Relaxed structures: YbSn3

The outermost plane of Sn on both faces of a (111) film of YbSn3 was replaced by Ge, In or Pb. The film has 16 atoms in its cell. They relaxed, at the in-plane lattice that an earlier step gave it.

A (111) film of YbSn3, about 11 Å thick, relaxed in PBEsol (VASP):
16
Lattice="6.5466 0 0 -3.2733 5.6695 0 0 0 21.018" pbc="T T F"
Sn 0 1.864 6.505
Sn -1.659 4.738 6.505
Sn 1.659 4.738 6.505
Yb 3.273 1.89 6.623
Sn 1.603 0.926 9.146
Sn 4.943 0.926 9.146
Sn 3.273 3.818 9.146
Yb 0 3.78 9.242
Yb 0 0 11.776
Sn -1.603 2.854 11.872
Sn 1.603 2.854 11.872
Sn 0 5.631 11.872
Yb 3.273 1.89 14.395
Sn 0 1.916 14.513
Sn -1.614 4.712 14.513
Sn 1.614 4.712 14.513

A (111) film of YbSn3, about 11 Å thick, relaxed in r2SCAN (VASP):
16
Lattice="6.5466 0 0 -3.2733 5.6695 0 0 0 21.018" pbc="T T F"
Sn 0 1.864 6.435
Sn -1.659 4.738 6.435
Sn 1.659 4.738 6.435
Yb 3.273 1.89 6.556
Sn 1.601 0.924 9.108
Sn 4.946 0.924 9.108
Sn 3.273 3.821 9.108
Yb 0 3.78 9.232
Yb 0 0 11.786
Sn -1.601 2.856 11.91
Sn 1.601 2.856 11.91
Sn 0 5.628 11.91
Yb 3.273 1.89 14.462
Sn 0 1.916 14.583
Sn -1.614 4.712 14.583
Sn 1.614 4.712 14.583

A (111) film of YbSn3, about 11 Å thick, with Ge for the outermost Sn, relaxed in PBEsol (VASP):
16
Lattice="6.5466 0 0 -3.2733 5.6695 0 0 0 21.0059" pbc="T T F"
Yb 3.273 1.89 6.499
Ge 0 2.238 6.675
Ge -1.335 4.55 6.675
Ge 1.335 4.55 6.675
Sn 1.572 0.908 8.98
Sn 4.975 0.908 8.98
Sn 3.273 3.854 8.98
Yb 0 3.78 9.42
Yb 0 0 11.586
Sn -1.572 2.872 12.026
Sn 1.572 2.872 12.026
Sn 0 5.595 12.026
Ge 0 1.541 14.331
Ge -1.938 4.899 14.331
Ge 1.938 4.899 14.331
Yb 3.273 1.89 14.507

A (111) film of YbSn3, about 11 Å thick, with Ge for the outermost Sn, relaxed in r2SCAN (VASP):
16
Lattice="6.5466 0 0 -3.2733 5.6695 0 0 0 21.0059" pbc="T T F"
Yb 3.273 1.89 6.402
Ge 0 2.256 6.578
Ge -1.32 4.542 6.578
Ge 1.32 4.542 6.578
Sn 1.543 0.891 8.887
Sn 5.004 0.891 8.887
Sn 3.273 3.888 8.887
Yb 0 3.78 9.405
Yb 0 0 11.601
Sn -1.543 2.889 12.119
Sn 1.543 2.889 12.119
Sn 0 5.562 12.119
Ge 0 1.524 14.427
Ge -1.954 4.908 14.427
Ge 1.954 4.908 14.427
Yb 3.273 1.89 14.603

A (111) film of YbSn3, about 11 Å thick, with In for the outermost Sn, relaxed in PBEsol (VASP):
16
Lattice="6.5466 0 0 -3.2733 5.6695 0 0 0 21.0059" pbc="T T F"
In 0 1.859 6.458
Yb 3.273 1.89 6.544
In -1.663 4.74 6.458
In 1.663 4.74 6.458
Sn 1.621 0.936 9.096
Sn 4.925 0.936 9.096
Sn 3.273 3.797 9.096
Yb 0 3.78 9.288
Yb 0 0 11.718
Sn -1.621 2.844 11.91
Sn 1.621 2.844 11.91
Sn 0 5.652 11.91
In 0 1.921 14.548
Yb 3.273 1.89 14.462
In -1.61 4.709 14.548
In 1.61 4.709 14.548

A (111) film of YbSn3, about 11 Å thick, with In for the outermost Sn, relaxed in r2SCAN (VASP):
16
Lattice="6.5466 0 0 -3.2733 5.6695 0 0 0 21.0059" pbc="T T F"
In 0 1.874 6.358
In -1.65 4.732 6.358
In 1.65 4.732 6.358
Yb 3.273 1.89 6.461
Sn 1.617 0.934 9.026
Sn 4.929 0.934 9.026
Sn 3.273 3.802 9.026
Yb 0 3.78 9.319
Yb 0 0 11.687
Sn -1.617 2.846 11.98
Sn 1.617 2.846 11.98
Sn 0 5.647 11.98
Yb 3.273 1.89 14.545
In 0 1.905 14.648
In -1.623 4.717 14.648
In 1.623 4.717 14.648

A (111) film of YbSn3, about 11 Å thick, with Pb for the outermost Sn, relaxed in PBEsol (VASP):
16
Lattice="6.5466 0 0 -3.2733 5.6695 0 0 0 21.0059" pbc="T T F"
Pb 0 1.881 6.381
Pb -1.645 4.729 6.381
Pb 1.645 4.729 6.381
Yb 3.273 1.89 6.631
Sn 1.609 0.929 9.142
Sn 4.937 0.929 9.142
Sn 3.273 3.811 9.142
Yb 0 3.78 9.248
Yb 0 0 11.758
Sn -1.609 2.85 11.864
Sn 1.61 2.85 11.864
Sn 0 5.638 11.864
Yb 3.273 1.89 14.375
Pb 0 1.899 14.625
Pb -1.629 4.72 14.625
Pb 1.629 4.72 14.625

A (111) film of YbSn3, about 11 Å thick, with Pb for the outermost Sn, relaxed in r2SCAN (VASP):
16
Lattice="6.5466 0 0 -3.2733 5.6695 0 0 0 21.0059" pbc="T T F"
Pb 0 1.881 6.291
Pb -1.644 4.729 6.291
Pb 1.644 4.729 6.291
Yb 3.273 1.89 6.575
Sn 1.609 0.929 9.11
Sn 4.937 0.929 9.11
Sn 3.273 3.811 9.11
Yb 0 3.78 9.233
Yb 0 0 11.773
Sn -1.609 2.851 11.896
Sn 1.609 2.851 11.896
Sn 0 5.638 11.896
Yb 3.273 1.89 14.43
Pb 0 1.898 14.715
Pb -1.629 4.72 14.715
Pb 1.629 4.72 14.715
